Orthorhombic NaGeVO4 from first principles

The starting structure is that of LiCrSiO4 (Pnma), with Cr replaced by V, Li replaced by Na, and Si replaced by Ge.

VASP relaxed the atoms and the lattice in PBE+U, with PBE PAW potentials (O, Na_pv, V_pv, Ge_d), a 520 eV cutoff, Gaussian smearing of 0.05 eV, U = 3.25 eV on V d and 2×4×5 k-points along the computed cell's own vectors. r2SCAN was run once at that geometry, with no U, from the same starting spins. The spins are collinear and spin–orbit coupling is left out, so no moment has an orbital part. An atom's moment is the part within a sphere round it, so the atoms' moments needn't add up to the cell's. In a test, such moments on V to Ni lay typically 0.2 to 0.4 μB from measured ordered moments. In a test, a search of spin orders like the one below ended with antiparallel spins for three in four known antiferromagnets, and with parallel ones for seven in eight ferromagnets.

Computing times, on virtual CPUs of a shared Intel Xeon server
Method | k-points | Work | Runs | Total CPU time
PBE+U (VASP) | 2×4×5 | 1 cell of 28 atoms, relaxed | 7 | 4.8 h
r2SCAN (VASP) | 2×4×5 | 1 cell of 28 atoms, fixed geometry | 1 | 91 min
A total includes any relaxation, mostly from another method's geometry, and further runs for band edges, spin states, other properties or references, whose cells and meshes can differ.

The PBE+U formation energy is against the pure elements, each relaxed by the same method but with no U on V. It includes the fitted corrections of Wang et al. (2021) that the Materials Project uses: −0.687 eV for each O and −1.700 eV for each V. In a test on known compounds, such values lay typically 0.05 eV per atom from measured enthalpies, and over 0.18 in one case of ten. It doesn't show whether the crystal is stable against other compounds.

Net spin moment of the 28-atom cell: PBE+U gives 0.00 μB, r2SCAN gives 0.00 μB
Formation energy: PBE+U gives −2.258 eV/atom
Volume: PBE+U gives 11.97 Å³ per atom

In PBE+U the state given has antiparallel spins that cancel, and a gap at the computed k-points. Its spins started with sizes of 3 μB on V. The crystal was first relaxed from a start with parallel spins, and two other patterns of signs were then tried at that geometry. The lower lay 1 meV per atom of V below the first state, so it was relaxed in its turn and is the one given. The first had parallel spins, with a net moment of 8.00 μB for this cell. So small a difference leaves the true order open. The relaxation kept the symmetry of the atoms and their starting spins. Any distortions of under 0.02 Å were then averaged out.

The crystal is orthorhombic (Pnma). Its 28-atom cell in JSON:
{"lattice_angstrom": [[10.6074, 0.0, 0.0], [0.0, 6.1238, 0.0], [0.0, 0.0, 5.1603]], "species": ["O", "O", "O", "O", "O", "O", "O", "O", "O", "O", "O", "O", "O", "O", "O", "O", "Na", "Na", "Na", "Na", "V", "V", "V", "V", "Ge", "Ge", "Ge", "Ge"], "fractional": [[0.0568, 0.25, 0.1605], [0.5568, 0.25, 0.3395], [0.4432, 0.75, 0.6605], [0.9432, 0.75, 0.8395], [0.6137, 0.75, 0.212], [0.1137, 0.75, 0.288], [0.8863, 0.25, 0.712], [0.3863, 0.25, 0.788], [0.8193, 0.0319, 0.225], [0.8193, 0.4681, 0.225], [0.3193, 0.4681, 0.275], [0.3193, 0.0319, 0.275], [0.6807, 0.5319, 0.725], [0.6807, 0.9681, 0.725], [0.1807, 0.9681, 0.775], [0.1807, 0.5319, 0.775], [0.5, 0.0, 0.0], [0.0, 0.0, 0.5], [0.0, 0.5, 0.5], [0.5, 0.5, 0.0], [0.2736, 0.75, 0.4936], [0.2264, 0.25, 0.9936], [0.7736, 0.75, 0.0064], [0.7264, 0.25, 0.5064], [0.8969, 0.25, 0.0505], [0.3969, 0.25, 0.4495], [0.6031, 0.75, 0.5505], [0.1031, 0.75, 0.9495]]}

Spin moments in μB, in the same order of atoms:
PBE+U: 0.01 −0.01 −0.01 0.01 0.01 −0.01 −0.01 0.01 0.00 0.00 0.00 0.00 0.00 0.00 0.00 0.00 0.00 0.00 0.00 0.00 1.89 −1.89 −1.89 1.89 0.00 0.00 0.00 0.00
r2SCAN: 0.01 −0.01 −0.01 0.01 0.01 −0.01 −0.01 0.01 −0.01 −0.01 0.01 0.01 0.01 0.01 −0.01 −0.01 0.00 0.00 0.00 0.00 1.83 −1.83 −1.83 1.83 0.00 0.00 0.00 0.00